Relaxed structures: Pt2Si3

In Pt2Si3, one Pt atom in 12 was replaced by Ge, Cd or Pb. All runs used one cell of 30 atoms, in which the atoms and the lattice relaxed.

Pt2Si3 (P63/mmc), relaxed in r2SCAN+SOC:
{"group": "P6_3/mmc", "cell": {"a": 3.905, "c": 12.005}, "sites": [["Pt", "4f", "1/3", "2/3", 0.1371], ["Si", "2b", 0, 0, 0.25], ["Si", "4f", "1/3", "2/3", 0.5644]]}

Ge substituting for Pt in Pt2Si3 (P63/mmc), 1 in 12, relaxed in r2SCAN:
{"group": "P31m", "cell": {"a": 6.83, "c": 11.969}, "sites": [["Ge", "1a", 0, 0, 0.8729], ["Pt", "1a", 0, 0, 0.6609], ["Pt", "2b", "1/3", "2/3", 0.6287], ["Pt", "2b", "1/3", "2/3", 0.8586], ["Pt", "3c", 0, 0.6551, 0.1362], ["Pt", "3c", 0, 0.6734, 0.3641], ["Si", "1a", 0, 0, 0.0956], ["Si", "1a", 0, 0, 0.4451], ["Si", "2b", "1/3", "2/3", 0.0613], ["Si", "2b", "1/3", "2/3", 0.4294], ["Si", "3c", 0, 0.3385, 0.2579], ["Si", "3c", 0, 0.3549, 0.731], ["Si", "3c", 0, 0.6605, 0.9331], ["Si", "3c", 0, 0.6751, 0.5675]]}

Ge substituting for Pt in Pt2Si3 (P63/mmc), 1 in 12, relaxed in PBEsol:
{"group": "P31m", "cell": {"a": 6.819, "c": 11.927}, "sites": [["Ge", "1a", 0, 0, 0.8726], ["Pt", "1a", 0, 0, 0.6611], ["Pt", "2b", "1/3", "2/3", 0.6291], ["Pt", "2b", "1/3", "2/3", 0.8581], ["Pt", "3c", 0, 0.655, 0.1366], ["Pt", "3c", 0, 0.6743, 0.3635], ["Si", "1a", 0, 0, 0.0944], ["Si", "1a", 0, 0, 0.4446], ["Si", "2b", "1/3", "2/3", 0.0622], ["Si", "2b", "1/3", "2/3", 0.4288], ["Si", "3c", 0, 0.3379, 0.2568], ["Si", "3c", 0, 0.3541, 0.7332], ["Si", "3c", 0, 0.6599, 0.9323], ["Si", "3c", 0, 0.6752, 0.5681]]}

Ge substituting for Pt in Pt2Si3 (P63/mmc), 1 in 12, relaxed in HSE06:
{"group": "P31m", "cell": {"a": 6.811, "c": 11.926}, "sites": [["Ge", "1a", 0, 0, 0.8724], ["Pt", "1a", 0, 0, 0.6621], ["Pt", "2b", "1/3", "2/3", 0.6282], ["Pt", "2b", "1/3", "2/3", 0.8578], ["Pt", "3c", 0, 0.654, 0.1363], ["Pt", "3c", 0, 0.6741, 0.3636], ["Si", "1a", 0, 0, 0.0991], ["Si", "1a", 0, 0, 0.4451], ["Si", "2b", "1/3", "2/3", 0.0608], ["Si", "2b", "1/3", "2/3", 0.4289], ["Si", "3c", 0, 0.3396, 0.2583], ["Si", "3c", 0, 0.3551, 0.7315], ["Si", "3c", 0, 0.6609, 0.9327], ["Si", "3c", 0, 0.6757, 0.5675]]}

Cd substituting for Pt in Pt2Si3 (P63/mmc), 1 in 12, relaxed in r2SCAN:
{"group": "P31m", "cell": {"a": 6.832, "c": 12.078}, "sites": [["Cd", "1a", 0, 0, 0.8611], ["Pt", "1a", 0, 0, 0.6423], ["Pt", "2b", "1/3", "2/3", 0.633], ["Pt", "2b", "1/3", "2/3", 0.862], ["Pt", "3c", 0, 0.6621, 0.1406], ["Pt", "3c", 0, 0.6684, 0.3651], ["Si", "1a", 0, 0, 0.0767], ["Si", "1a", 0, 0, 0.4367], ["Si", "2b", "1/3", "2/3", 0.0672], ["Si", "2b", "1/3", "2/3", 0.4328], ["Si", "3c", 0, 0.3339, 0.257], ["Si", "3c", 0, 0.3485, 0.7282], ["Si", "3c", 0, 0.6456, 0.9417], ["Si", "3c", 0, 0.6704, 0.5651]]}

Cd substituting for Pt in Pt2Si3 (P63/mmc), 1 in 12, relaxed in PBEsol:
{"group": "P31m", "cell": {"a": 6.819, "c": 12.027}, "sites": [["Cd", "1a", 0, 0, 0.8626], ["Pt", "1a", 0, 0, 0.6439], ["Pt", "2b", "1/3", "2/3", 0.633], ["Pt", "2b", "1/3", "2/3", 0.8607], ["Pt", "3c", 0, 0.6605, 0.1404], ["Pt", "3c", 0, 0.6697, 0.3644], ["Si", "1a", 0, 0, 0.0792], ["Si", "1a", 0, 0, 0.4371], ["Si", "2b", "1/3", "2/3", 0.0671], ["Si", "2b", "1/3", "2/3", 0.4319], ["Si", "3c", 0, 0.3341, 0.2557], ["Si", "3c", 0, 0.3484, 0.7313], ["Si", "3c", 0, 0.6465, 0.9398], ["Si", "3c", 0, 0.6708, 0.5657]]}

Cd substituting for Pt in Pt2Si3 (P63/mmc), 1 in 12, relaxed in HSE06:
{"group": "P31m", "cell": {"a": 6.811, "c": 12.047}, "sites": [["Cd", "1a", 0, 0, 0.8606], ["Pt", "1a", 0, 0, 0.6424], ["Pt", "2b", "1/3", "2/3", 0.633], ["Pt", "2b", "1/3", "2/3", 0.8616], ["Pt", "3c", 0, 0.6629, 0.1409], ["Pt", "3c", 0, 0.6681, 0.3649], ["Si", "1a", 0, 0, 0.0762], ["Si", "1a", 0, 0, 0.4361], ["Si", "2b", "1/3", "2/3", 0.0676], ["Si", "2b", "1/3", "2/3", 0.4328], ["Si", "3c", 0, 0.3338, 0.2573], ["Si", "3c", 0, 0.3489, 0.7284], ["Si", "3c", 0, 0.6456, 0.9418], ["Si", "3c", 0, 0.6706, 0.565]]}

Pb substituting for Pt in Pt2Si3 (P63/mmc), 1 in 12, relaxed in r2SCAN:
{"group": "P31m", "cell": {"a": 6.899, "c": 12.059}, "sites": [["Pb", "1a", 0, 0, 0.8767], ["Pt", "1a", 0, 0, 0.6471], ["Pt", "2b", "1/3", "2/3", 0.6271], ["Pt", "2b", "1/3", "2/3", 0.8571], ["Pt", "3c", 0, 0.6516, 0.1377], ["Pt", "3c", 0, 0.6718, 0.3645], ["Si", "1a", 0, 0, 0.1167], ["Si", "1a", 0, 0, 0.4389], ["Si", "2b", "1/3", "2/3", 0.0645], ["Si", "2b", "1/3", "2/3", 0.4279], ["Si", "3c", 0, 0.3395, 0.2643], ["Si", "3c", 0, 0.3546, 0.7202], ["Si", "3c", 0, 0.6315, 0.9372], ["Si", "3c", 0, 0.6728, 0.5652]]}

Pb substituting for Pt in Pt2Si3 (P63/mmc), 1 in 12, relaxed in PBEsol:
{"group": "P31m", "cell": {"a": 6.886, "c": 12.009}, "sites": [["Pb", "1a", 0, 0, 0.8772], ["Pt", "1a", 0, 0, 0.6482], ["Pt", "2b", "1/3", "2/3", 0.6274], ["Pt", "2b", "1/3", "2/3", 0.8561], ["Pt", "3c", 0, 0.6517, 0.138], ["Pt", "3c", 0, 0.6725, 0.3637], ["Si", "1a", 0, 0, 0.115], ["Si", "1a", 0, 0, 0.4387], ["Si", "2b", "1/3", "2/3", 0.0654], ["Si", "2b", "1/3", "2/3", 0.4275], ["Si", "3c", 0, 0.3391, 0.2624], ["Si", "3c", 0, 0.3544, 0.7232], ["Si", "3c", 0, 0.6309, 0.9363], ["Si", "3c", 0, 0.6732, 0.5657]]}

Pb substituting for Pt in Pt2Si3 (P63/mmc), 1 in 12, relaxed in r2SCAN+SOC:
{"group": "P31m", "cell": {"a": 6.891, "c": 12.041}, "sites": [["Pb", "1a", 0, 0, 0.8775], ["Pt", "1a", 0, 0, 0.6476], ["Pt", "2b", "1/3", "2/3", 0.6272], ["Pt", "2b", "1/3", "2/3", 0.8573], ["Pt", "3c", 0, 0.6517, 0.1378], ["Pt", "3c", 0, 0.672, 0.3645], ["Si", "1a", 0, 0, 0.1157], ["Si", "1a", 0, 0, 0.439], ["Si", "2b", "1/3", "2/3", 0.0648], ["Si", "2b", "1/3", "2/3", 0.4278], ["Si", "3c", 0, 0.3395, 0.2635], ["Si", "3c", 0, 0.3545, 0.7205], ["Si", "3c", 0, 0.6319, 0.9371], ["Si", "3c", 0, 0.6728, 0.5654]]}

Pb substituting for Pt in Pt2Si3 (P63/mmc), 1 in 12, relaxed in HSE06:
{"group": "P31m", "cell": {"a": 6.878, "c": 12.012}, "sites": [["Pb", "1a", 0, 0, 0.8771], ["Pt", "1a", 0, 0, 0.6486], ["Pt", "2b", "1/3", "2/3", 0.6265], ["Pt", "2b", "1/3", "2/3", 0.8561], ["Pt", "3c", 0, 0.6504, 0.1376], ["Pt", "3c", 0, 0.6732, 0.3639], ["Si", "1a", 0, 0, 0.1193], ["Si", "1a", 0, 0, 0.4395], ["Si", "2b", "1/3", "2/3", 0.0638], ["Si", "2b", "1/3", "2/3", 0.4273], ["Si", "3c", 0, 0.3405, 0.2647], ["Si", "3c", 0, 0.3549, 0.7212], ["Si", "3c", 0, 0.6327, 0.9365], ["Si", "3c", 0, 0.6732, 0.5653]]}
